Crystal record: ZnCd4Se5 (R3m)

ZnCd4Se5 was built from MgCd4Se5 (R3m) by replacing Mg by Zn.

How was it computed?
The geometry is from r2SCAN (our DFT code, 500 eV cutoff) under symmetry constraints. Single-point runs followed with the hybrid HSE06 (VASP).

Computing times, on virtual CPUs of a shared AMD EPYC server
Method | k-points | One run
r2SCAN (our DFT code) | 7×7×7 | 2 min on 2 CPUs
TM (VASP) | 7×7×7 | not given
r2SCAN+D4 (our DFT code) | 7×7×7 | 2 min on 1 CPU
HSE06 (VASP) | 4×4×4 | not given
One run is the wall time to compute the 10-atom cell from scratch, at fixed geometry with those k-points, plus any analysis of its bands, orbitals and charges, which differs between methods.

For the thermal conductivity, force constants were fitted to randomly displaced supercells, with k-meshes of their own, for the phonons' Boltzmann equation with three-phonon, four-phonon and isotope scattering. The crystal is perfect, ordered and at its 0 K volume, and conduction and scattering by electrons are left out. With r2SCAN or PBEsol, half of about 90 measured crystals came within a fifth and nine in ten within a factor of 2, not counting the softest and most anharmonic, for which no value is given. Heat that tunnels between modes is added, by Wigner's formula. A random alloy can conduct several times less than an ordered one, and tens of times less if its masses differ widely. A learned potential lacks long-range dipole forces, and is typically 10 to 25% from DFT.

Where are the atoms?
Trigonal, R3m (No. 160, hexagonal axes), with a = 4.264 Å, c = 52.574 Å
Zn 3a (0, 0, 0.9996)
Se 3a (0, 0, 0.1498), 3a (0, 0, 0.3461), 3a (0, 0, 0.5515), 3a (0, 0, 0.7481), 3a (0, 0, 0.9530)
Cd 3a (0, 0, 0.2001), 3a (0, 0, 0.3966), 3a (0, 0, 0.6018), 3a (0, 0, 0.7984)

What is known of its stability?
At 0 K, r2SCAN finds no imaginary vibration at the zone centre.

What does the calculation predict?
Method | Band gap (eV) | Formation energy (eV/atom) | Volume per atom (Å³) | Mean lattice thermal conductivity at 300 K (W/(m K))
r2SCAN | 1.07 | −0.762 | 27.59 | 4.84
HSE06 | 1.56 | n/a | n/a | n/a

In r2SCAN the gap is direct; the valence edge is mainly Se p; the conduction edge is mainly Cd s and Se s. LDA+U in the program VASP disagrees on the band gap, giving 0.37 eV. PBEsol in our DFT code disagrees on the band gap, giving 0.51 eV.

What has been measured?
A sample of this composition has been made, with a cell that fits P63mc (Kissinger et al., 2011).